Relaxed structures: ZnGaAlSe3Te

In ZnGaAlSe3Te, one Te atom in 5 was replaced by As or Sb. All runs used one cell of 35 atoms, in which the atoms and the lattice relaxed.

ZnGaAlSe3Te (P1), relaxed in HSE06:
35
Lattice="-8.4346 -2.7555 5.5822 3.088 -8.4948 5.5864 8.548 2.9704 5.6087" pbc="T T T"
Ga -0.01 -2.822 2.725
Te 1.524 -1.176 4.037
Se -1.364 -4.247 4.154
Se 4.217 1.484 4.168
Zn 3.083 -8.487 5.589
Al 0.076 -5.528 5.6
Zn -2.738 -2.75 5.591
Zn 2.963 -2.753 5.597
Al 5.657 0.203 5.614
Se -1.228 -6.977 7.015
Se 4.473 -6.98 7.021
Se -4.228 -4.156 7.011
Se 1.473 -4.159 7.017
Se -1.348 -1.243 7.023
Se 4.353 -1.246 7.029
Se 7.053 1.573 7.031
Ga -2.743 -5.58 8.314
Ga 2.958 -5.583 8.32
Ga 2.837 0.151 8.328
Te -1.089 -9.668 9.617
Te -1.209 -3.934 9.625
Te 4.492 -3.936 9.631
Te 10.193 -3.939 9.637
Se -4.097 -7.005 9.742
Se 1.604 -7.008 9.749
Se 1.483 -1.274 9.757
Al -2.657 -8.286 11.188
Al 3.044 -8.289 11.194
Zn 0.229 -5.511 11.186
Zn 5.93 -5.514 11.192
Al 2.923 -2.555 11.203
Se -1.261 -6.917 12.605
Se 4.44 -6.919 12.611
Se 1.619 -4.004 12.618
Ga 0.224 -8.341 13.908

As substituting for Te in ZnGaAlSe3Te (P1), 1 in 5, spin-polarized, relaxed in HSE06:
35
Lattice="-8.4033 -2.7281 5.5567 3.1018 -8.4623 5.5735 8.5338 2.9527 5.6153" pbc="T T T"
Ga 0.035 -2.736 2.705
Se -1.328 -4.184 4.147
As 1.349 -1.38 4.235
Se 4.197 1.451 4.16
Zn 2.991 -2.693 5.522
Zn 3.1 -8.44 5.563
Al 0.103 -5.485 5.578
Zn -2.738 -2.734 5.599
Al 5.667 0.204 5.604
Se -1.2 -6.937 6.988
Se -4.241 -4.121 7.039
Se 1.509 -4.117 6.982
Se -1.322 -1.226 6.991
Se 4.367 -1.245 7.01
Se 7.041 1.591 7.024
Se 4.489 -6.99 7.05
Ga -2.716 -5.554 8.294
Ga 2.98 -5.537 8.298
Ga 2.848 0.155 8.298
Te -1.054 -9.624 9.589
Te -1.172 -3.906 9.589
Te 4.521 -3.895 9.614
Te 10.19 -3.924 9.617
Se -4.059 -6.987 9.719
Se 1.629 -6.966 9.714
Se 1.498 -1.261 9.735
Al 3.097 -8.258 11.114
Al -2.618 -8.263 11.175
Zn 0.258 -5.475 11.162
Zn 5.951 -5.485 11.165
Al 2.941 -2.532 11.187
Se -1.23 -6.88 12.579
Se 4.462 -6.892 12.566
Se 1.636 -3.968 12.598
Ga 0.258 -8.309 13.869

As substituting for Te in ZnGaAlSe3Te (P1), 1 in 5, spin-polarized, relaxed in PBEsol:
35
Lattice="-8.2656 -2.6775 5.5196 3.0545 -8.3119 5.5385 8.3938 2.8937 5.5754" pbc="T T T"
Ga 0.056 -2.661 2.706
Se -1.357 -4.133 4.086
As 1.44 -1.269 4.117
Se 4.061 1.374 4.103
Zn 3.052 -8.295 5.537
Al 0.096 -5.385 5.539
Zn 2.928 -2.628 5.464
Zn -2.691 -2.695 5.569
Al 5.569 0.195 5.569
Se -1.15 -6.868 6.971
Se 4.439 -6.925 7.045
Se -4.202 -3.993 7.029
Se 1.455 -3.975 6.953
Se -1.257 -1.262 6.958
Se 4.319 -1.285 6.987
Se 6.896 1.609 7.004
Ga -2.678 -5.465 8.245
Ga 2.927 -5.429 8.241
Ga 2.795 0.146 8.239
Te -0.987 -9.435 9.515
Te -1.104 -3.82 9.505
Te 4.504 -3.8 9.536
Te 10.069 -3.847 9.533
Se -4.052 -6.9 9.635
Se 1.55 -6.867 9.622
Se 1.417 -1.274 9.645
Al 3.074 -8.119 11.012
Al -2.579 -8.121 11.109
Zn 0.262 -5.383 11.093
Zn 5.86 -5.401 11.092
Al 2.887 -2.49 11.117
Se -1.229 -6.711 12.525
Se 4.362 -6.718 12.51
Se 1.635 -3.954 12.546
Ga 0.256 -8.183 13.772

As substituting for Te in ZnGaAlSe3Te (P1), 1 in 5, spin-polarized, relaxed in r2SCAN:
35
Lattice="-8.3773 -2.7221 5.5568 3.0852 -8.4245 5.5724 8.5026 2.9386 5.6045" pbc="T T T"
Ga 0.042 -2.716 2.708
Se -1.333 -4.161 4.143
As 1.365 -1.36 4.215
Se 4.167 1.436 4.15
Zn 2.966 -2.674 5.506
Zn 3.084 -8.405 5.564
Al 0.095 -5.46 5.579
Zn -2.734 -2.729 5.599
Al 5.642 0.202 5.601
Se -1.201 -6.921 6.985
Se -4.232 -4.094 7.041
Se 1.501 -4.084 6.974
Se 4.345 -1.255 7
Se -1.316 -1.238 6.982
Se 7.016 1.595 7.015
Se 4.467 -6.974 7.051
Ga -2.716 -5.538 8.294
Ga 2.962 -5.513 8.292
Ga 2.831 0.149 8.288
Te -1.051 -9.59 9.592
Te -1.164 -3.9 9.588
Te 4.511 -3.882 9.61
Te 10.156 -3.915 9.61
Se -4.065 -6.963 9.715
Se 1.607 -6.936 9.705
Se 1.477 -1.261 9.724
Al 3.083 -8.226 11.101
Al -2.622 -8.232 11.176
Zn 0.253 -5.459 11.157
Zn 5.925 -5.468 11.154
Al 2.921 -2.523 11.181
Se 4.439 -6.851 12.555
Se -1.23 -6.844 12.573
Se 1.625 -3.968 12.59
Ga 0.247 -8.285 13.86

Sb substituting for Te in ZnGaAlSe3Te (P1), 1 in 5, spin-polarized, relaxed in HSE06:
35
Lattice="-8.407 -2.695 5.5493 3.15 -8.4871 5.5746 8.5633 2.9562 5.6654" pbc="T T T"
Ga 0.034 -2.76 2.645
Sb 1.523 -1.249 4.146
Se -1.296 -4.179 4.159
Se 4.185 1.465 4.204
Al 0.143 -5.482 5.579
Zn -2.703 -2.715 5.602
Zn 3.116 -2.744 5.6
Al 5.669 0.198 5.624
Se -1.167 -6.934 6.986
Se -4.215 -4.14 7.016
Se 1.557 -4.13 7
Se -1.325 -1.178 7.024
Se 7.048 1.573 7.036
Se 4.51 -7.018 7.061
Se 4.422 -1.232 7.091
Ga -2.69 -5.558 8.295
Ga 3.016 -5.551 8.327
Ga 2.879 0.178 8.349
Te -0.993 -9.641 9.602
Te -1.176 -3.882 9.593
Te 4.562 -3.909 9.644
Se -3.999 -7.004 9.741
Te 10.24 -3.943 9.665
Se 1.648 -6.952 9.75
Se 1.529 -1.237 9.783
Al -2.557 -8.282 11.189
Al 3.131 -8.176 11.194
Zn 0.26 -5.455 11.159
Zn 6.004 -5.478 11.219
Zn 11.694 -5.514 11.22
Al 2.976 -2.536 11.211
Se -1.197 -6.878 12.599
Se 1.651 -3.98 12.595
Se 4.53 -6.853 12.665
Ga 0.298 -8.291 13.901

Sb substituting for Te in ZnGaAlSe3Te (P1), 1 in 5, spin-polarized, relaxed in PBEsol:
35
Lattice="-8.2812 -2.653 5.5172 3.0978 -8.3414 5.5412 8.4292 2.8999 5.6185" pbc="T T T"
Ga 0.05 -2.687 2.648
Sb 1.604 -1.147 4.046
Se -1.328 -4.134 4.098
Se 4.057 1.396 4.143
Al 0.132 -5.386 5.543
Zn 3.055 -2.687 5.548
Zn -2.658 -2.679 5.568
Al 5.574 0.187 5.586
Se 4.453 -6.954 7.048
Se -1.124 -6.871 6.97
Se -4.177 -4.021 7.002
Se 1.502 -3.994 6.971
Se -1.267 -1.217 6.988
Se 6.906 1.593 7.012
Se 4.375 -1.272 7.069
Ga -2.657 -5.478 8.25
Ga 2.955 -5.451 8.274
Ga 2.823 0.164 8.29
Te -0.938 -9.461 9.528
Te -1.116 -3.802 9.511
Te 10.123 -3.866 9.575
Te 4.538 -3.822 9.563
Se -4.004 -6.925 9.659
Se 1.559 -6.866 9.655
Se 1.442 -1.256 9.689
Al -2.529 -8.148 11.124
Al 3.092 -8.042 11.098
Zn 0.253 -5.372 11.09
Zn 5.905 -5.398 11.145
Zn 11.505 -5.433 11.145
Al 2.917 -2.501 11.138
Se -1.209 -6.717 12.545
Se 1.642 -3.971 12.543
Se 4.425 -6.687 12.609
Ga 0.287 -8.17 13.804

Sb substituting for Te in ZnGaAlSe3Te (P1), 1 in 5, spin-polarized, relaxed in r2SCAN:
35
Lattice="-8.3871 -2.6925 5.5526 3.1319 -8.4515 5.5752 8.5356 2.9429 5.6524" pbc="T T T"
Ga 0.034 -2.744 2.648
Sb 1.53 -1.238 4.138
Se -1.306 -4.162 4.156
Se 4.159 1.454 4.193
Al 0.133 -5.46 5.582
Zn -2.7 -2.713 5.602
Zn 3.096 -2.731 5.588
Al 5.645 0.197 5.619
Se -1.17 -6.921 6.987
Se -4.207 -4.116 7.018
Se 1.548 -4.099 6.995
Se -1.323 -1.192 7.017
Se 7.025 1.578 7.024
Se 4.487 -7.001 7.058
Se 4.403 -1.243 7.082
Ga -2.692 -5.545 8.297
Ga 2.997 -5.53 8.323
Ga 2.863 0.17 8.341
Te -0.993 -9.611 9.607
Te -1.172 -3.878 9.594
Te 4.551 -3.9 9.642
Se -4.009 -6.984 9.739
Se 1.622 -6.927 9.741
Te 10.209 -3.933 9.657
Se 1.506 -1.24 9.771
Al -2.565 -8.253 11.192
Al 3.107 -8.145 11.189
Zn 5.976 -5.463 11.211
Zn 11.649 -5.495 11.208
Zn 0.25 -5.442 11.155
Al 2.954 -2.531 11.205
Se -1.202 -6.844 12.595
Se 1.636 -3.983 12.587
Se 4.507 -6.815 12.657
Ga 0.282 -8.269 13.896
